Orthorhombic V2TiMoS8 from first principles

The starting structure is that of MoS2 (P6_3/mmc), with 1/2 of the Mo replaced by V and 1/4 of the Mo replaced by Ti in one ordered arrangement.

Structure relaxed by r2SCAN+D3(BJ) in our DFT code. Also run on that structure: LDA (Quantum ESPRESSO). Relaxed separately: rVV10 (our DFT code).

Computing times, on virtual CPUs of a shared AMD EPYC server
Method | k-points | One run
r2SCAN+D3(BJ) (our DFT code) | 9×3×5 | 2.6 min on 1 CPU
r2SCAN+D3(BJ) (VASP) | 9×3×5 | not given
rVV10 (our DFT code) | 9×3×5 | 86 s on 1 CPU
LDA (Quantum ESPRESSO) | 9×3×5 | not given
r2SCAN+D3(BJ)+SOC (VASP) | 9×3×5 | not given
MGGAC (VASP) | 9×3×5 | not given
r2SCAN (our DFT code) | 9×3×5 | 1.7 min on 1 CPU
M06-SX (VASP) | 5×2×3 | not given
HSE06+D3(BJ) (VASP) | 5×2×3 | not given
PBEsol+DMFT (w2dynamics) | 12×6×4 | not given
One run is the wall time to compute the 12-atom cell from scratch, at fixed geometry with those k-points, plus any analysis of its bands, orbitals and charges, which differs between methods. DMFT's k-points and times are for primitive cells, which can have fewer atoms, and one run covers its bands and all the iterations of its loop.

r2SCAN+D3(BJ) tends to overstate a metal's moments. The formation energy's elemental references include the S8 molecule. The density of states is a broadened average over interpolated bands, and can be 20% or more from the value at the Fermi level itself. The spins were started parallel, and another order may lie lower.

The crystal is orthorhombic, Pmm2 (No. 25), with a = 3.202 Å, b = 11.959 Å, c = 5.580 Å. Its sites are S 2g (0, 0.1255, 0.338), 2h (1/2, 0.3732, 0.162), 2h (1/2, 0.1241, 0.827), 2g (0, 0.3773, 0.674); Ti 1b (0, 1/2, 0.326); V 1d (1/2, 1/2, 0.838), 1a (0, 0, 0.670); Mo 1c (1/2, 0, 0.165).

At 0 K, rVV10 finds no imaginary vibration at the zone centre.

Property | Method and value
Formation energy (eV/atom) | r2SCAN+D3(BJ) gives −1.144, rVV10 gives −1.034
Bulk modulus (GPa) | rVV10 gives 52
Density of states within 0.4 eV of E_F (states/eV per atom) | r2SCAN+D3(BJ) gives 0.37, rVV10 gives 0.52, LDA gives 0.58
Shear modulus (GPa) | rVV10 gives 25